Computed properties of In3GaTeSe2S (Cm)

In3GaTeSe2S was derived from In4TeSe2S (Pm; itself made from InSe by substitution) by replacing 25% of the In by Ga in an ordered pattern, then rearranging the Ga and In atoms into a pattern of space group Cm.

The geometry is from HSE06+D3 (VASP, 450 eV cutoff) under symmetry constraints. Single-point runs followed with the hybrid r2SCANh (VASP). Values from r2SCAN+D3(BJ) (VASP) follow a separate relaxation.

Computing times, on virtual CPUs of a shared Intel Xeon server
Method | k-points | One run
HSE06+D3 (VASP) | 2×2×2 | 5.2 min on 16 CPUs
r2SCAN+D3(BJ) (VASP) | 4×4×4 | 4.6 min on 8 CPUs
r2SCANh (VASP) | 2×2×2 | 8.8 min on 16 CPUs
One run is the wall time to compute the 16-atom cell from scratch, at fixed geometry with those k-points, plus any analysis of its bands, orbitals and charges, which differs between methods. Semilocal runs correct the energies, forces and stresses of HSE06+D3 (VASP) and r2SCANh (VASP) for a coarse k-mesh, and a single run's time leaves them out.

Spin-orbit coupling is left out of the properties listed below, though the crystal holds Te. The formation energy's elemental references include the S8 molecule. HSE06+D3 (VASP): In tests on layered crystals, this functional mostly had a layer's own lattice within 1%, but put the layers 2 to 3% too far apart. r2SCANh is a global hybrid on r2SCAN. The HSE06+D3 k-mesh is coarse, which can put its gap about 0.05 eV off.

The crystal is monoclinic, Cm (No. 8), with a = 13.803 Å, b = 8.004 Å, c = 9.754 Å, β = 118.3°. Its sites are S 2a (0.8162, 0, 0.455), 2a (0.3108, 0, 0.452); Se 2a (0.1153, 0, 0.859), 2a (0.6130, 0, 0.863), 4b (0.3795, 0.243, 0.876); Ga 2a (0.1188, 0, 0.334), 2a (0.5012, 0, 0.000); In 2a (0.6088, 0, 0.307), 2a (0.0105, 0, 0.026), 4b (0.3542, 0.251, 0.329), 4b (0.2490, 0.248, 0.006); Te 4b (0.0853, 0.246, 0.487).

In HSE06+D3 another ordering, of space group Pm, lies 6 meV/atom lower.

Method | Band gap (eV) | Formation energy (eV/atom) | Volume per atom (Å³) | Harmonic-mean electron mass (m_e)
HSE06+D3 | 1.33 | n/a | 29.64 | n/a
r2SCAN+D3(BJ) | 0.92 | −0.614 | 29.17 | 0.154
r2SCANh | 1.44 | n/a | n/a | n/a

In HSE06+D3 the gap is direct in this ordered cell. Rev-vdW-DF2 in the program VASP disagrees on the band gap, giving 0.31 eV.